Relaxed structures: YbZnPb

Films of YbZnPb with (10-10) faces were cut to different thicknesses. Each has the bulk's composition, and bare surfaces. The in-plane lattice was held at the bulk's, and all atoms relaxed.

YbZnPb (P63mc), relaxed in r2SCAN:
{"group": "P6_3mc", "cell": {"a": 4.71, "c": 7.517}, "sites": [["Pb", "2b", "1/3", "2/3", 0.7792], ["Yb", "2a", 0, 0, 0.002], ["Zn", "2b", "1/3", "2/3", 0.1868]]}

YbZnPb (P63mc), relaxed in PBEsol:
{"group": "P6_3mc", "cell": {"a": 4.69, "c": 7.344}, "sites": [["Pb", "2b", "1/3", "2/3", 0.7772], ["Yb", "2a", 0, 0, 0.0016], ["Zn", "2b", "1/3", "2/3", 0.1893]]}

The (10-10) surface of YbZnPb (P63mc), 4.1 Å film, relaxed in r2SCAN:
6
Lattice="4.7098 0 0 0 7.5151 0 0 0 15.7089" pbc="T T F"
Pb 0 5.203 6.467
Zn 0 2.52 6.831
Yb 2.355 0.032 7.291
Yb 2.355 3.79 8.418
Zn 0 6.278 8.878
Pb 0 1.445 9.242

The (10-10) surface of YbZnPb (P63mc), 4.1 Å film, relaxed in PBEsol:
6
Lattice="4.6919 0 0 0 7.3342 0 0 0 15.7089" pbc="T T F"
Pb 0 5.091 6.386
Zn 0 2.419 6.847
Yb 2.346 0.059 7.323
Yb 2.346 3.726 8.386
Zn 0 6.086 8.862
Pb 0 1.423 9.323

The (10-10) surface of YbZnPb (P63mc), 8.1 Å film, relaxed in r2SCAN:
12
Lattice="4.7098 0 0 0 7.5151 0 0 0 19.7722" pbc="T T F"
Pb 0 5.427 6.3
Zn 0 2.596 6.512
Yb 2.355 7.446 7.552
Yb 2.355 3.795 7.943
Pb 0 1.575 9.112
Zn 0 5.946 9.098
Zn 2.355 2.188 10.674
Pb 2.355 5.333 10.66
Yb 0 0.037 11.829
Yb 0 3.688 12.22
Zn 2.355 6.353 13.26
Pb 2.355 1.669 13.472

The (10-10) surface of YbZnPb (P63mc), 8.1 Å film, relaxed in PBEsol:
12
Lattice="4.6919 0 0 0 7.3342 0 0 0 19.7722" pbc="T T F"
Pb 0 5.32 6.295
Zn 0 2.454 6.501
Yb 2.346 7.295 7.579
Yb 2.346 3.698 7.909
Zn 0 5.801 9.094
Pb 0 1.572 9.162
Pb 2.346 5.239 10.611
Zn 2.346 2.134 10.678
Yb 0 0.03 11.863
Yb 0 3.628 12.193
Zn 2.346 6.121 13.271
Pb 2.346 1.653 13.477

The (10-10) surface of YbZnPb (P63mc), 12.2 Å film, relaxed in r2SCAN:
18
Lattice="4.7098 0 0 0 7.5151 0 0 0 23.8355" pbc="T T F"
Pb 0 5.454 6.271
Zn 0 2.581 6.53
Yb 2.355 7.508 7.488
Yb 2.355 3.861 7.886
Zn 0 5.989 9.061
Pb 0 1.517 9.155
Zn 2.355 2.29 10.503
Pb 2.355 5.434 10.587
Yb 0 3.663 11.894
Yb 0 7.42 11.941
Pb 2.355 1.676 13.249
Zn 2.355 6.048 13.333
Pb 0 5.275 14.681
Zn 0 2.232 14.775
Yb 2.355 0.103 15.95
Yb 2.355 3.75 16.347
Zn 0 6.339 17.305
Pb 0 1.696 17.565

The (10-10) surface of YbZnPb (P63mc), 12.2 Å film, relaxed in PBEsol:
18
Lattice="4.6919 0 0 0 7.3342 0 0 0 23.8355" pbc="T T F"
Pb 0 5.346 6.281
Zn 0 2.444 6.514
Yb 2.346 0.009 7.53
Yb 2.346 3.748 7.88
Zn 0 5.822 9.069
Pb 0 1.51 9.185
Zn 2.346 2.226 10.521
Pb 2.346 5.34 10.566
Yb 0 3.596 11.89
Yb 0 7.263 11.945
Pb 2.346 1.673 13.269
Zn 2.346 5.893 13.314
Pb 0 5.177 14.651
Zn 0 2.155 14.766
Yb 2.346 0.081 15.955
Yb 2.346 3.676 16.306
Zn 0 6.111 17.322
Pb 0 1.679 17.554

The (10-10) surface of YbZnPb (P63mc), 16.3 Å film, relaxed in r2SCAN:
24
Lattice="4.7098 0 0 0 7.5151 0 0 0 27.8988" pbc="T T F"
Pb 0 5.474 6.251
Zn 0 2.594 6.508
Yb 2.355 0.016 7.47
Yb 2.355 3.874 7.877
Zn 0 6.001 9.037
Pb 0 1.541 9.139
Zn 2.355 2.295 10.507
Pb 2.355 5.447 10.57
Yb 0 3.689 11.864
Yb 0 7.441 11.89
Pb 2.355 1.608 13.266
Zn 2.355 6.072 13.291
Zn 0 2.314 14.608
Pb 0 5.366 14.633
Yb 2.355 3.684 16.008
Yb 2.355 7.447 16.035
Pb 0 1.689 17.329
Zn 0 6.053 17.391
Pb 2.355 5.299 18.76
Zn 2.355 2.243 18.862
Yb 0 0.117 20.022
Yb 0 3.774 20.429
Zn 2.355 6.351 21.391
Pb 2.355 1.716 21.648

The (10-10) surface of YbZnPb (P63mc), 16.3 Å film, relaxed in PBEsol:
24
Lattice="4.6919 0 0 0 7.3342 0 0 0 27.8988" pbc="T T F"
Pb 0 5.367 6.263
Zn 0 2.448 6.492
Yb 2.346 0.029 7.527
Yb 2.346 3.761 7.87
Zn 0 5.83 9.049
Pb 0 1.539 9.173
Zn 2.346 2.232 10.528
Pb 2.346 5.34 10.558
Yb 0 3.617 11.884
Yb 0 7.277 11.899
Pb 2.346 1.598 13.274
Zn 2.346 5.905 13.283
Zn 0 2.238 14.615
Pb 0 5.265 14.625
Yb 2.346 3.61 16
Yb 2.346 7.284 16.015
Pb 0 1.673 17.341
Zn 0 5.899 17.37
Pb 2.346 5.206 18.726
Zn 2.346 2.163 18.85
Yb 0 0.094 20.029
Yb 0 3.696 20.372
Zn 2.346 6.115 21.407
Pb 2.346 1.7 21.636
